Computed properties of GeSn6C (Pm)

This crystal was derived from GeSi6C (Pm; itself made from Si by substitution) by replacing Si by Sn.

VASP relaxed the cell in PBEsol, with PBE PAW potentials (C, Ge_d, Sn_d), a 520 eV cutoff, Gaussian smearing of 0.1 eV. A copy was also relaxed with the machine-learned potential MACE-MPA-0.

Computing times, on virtual CPUs of a shared server
Method | k-points | One run
PBEsol (VASP) | 5×9×5 | 2.6 min on 4 CPUs
SCAN (VASP) | 5×9×5 | 4.1 min on 12 CPUs
MACE-MPA-0 | n/a | under 1 s on 1 CPU
One run is the wall time to compute the 8-atom cell from scratch, at fixed geometry with those k-points, plus any analysis of its bands, orbitals and charges, which differs between methods.

The density of states is a broadened average over interpolated bands, and can be 20% or more from the value at the Fermi level itself. The formation energy's elemental references include diamond-cubic C.

Property | PBEsol | MACE-MPA-0
Formation energy (eV/atom) | 0.392 | 0.328
Volume per atom (Å³) | 27.70 | 28.79
Bulk modulus (GPa) | n/a | 40
Density of states at E_F (states/eV per atom) | 0.25 | n/a
Shear modulus (GPa) | n/a | 14
Highest phonon at Γ (cm⁻¹) | n/a | 463

It has no band gap in PBEsol. The tight-binding model GFN1-xTB has no result, as it relaxes the crystal to another structure.

At 0 K, local-orbital LDA in the program CP2K finds no imaginary vibration at the zone centre. In PBEsol it is unstable against its elements.

{"space_group": "Pm (No. 6)", "abc_angstrom": [7.117, 4.263, 7.305], "angles": [90, 90.37, 90], "sites": [["C", "1b", 0.4518, 0.5, 0.6493], ["Sn", "1b", 0.9053, 0.5, 0.3643], ["Sn", "1a", 0.4423, 0, 0.1772], ["Sn", "1a", 0.0469, 0, 0.171], ["Sn", "1a", 0.9401, 0, 0.809], ["Sn", "1a", 0.5355, 0, 0.7737], ["Sn", "1b", 0.1434, 0.5, 0.6685], ["Ge", "1b", 0.5347, 0.5, 0.3872]]}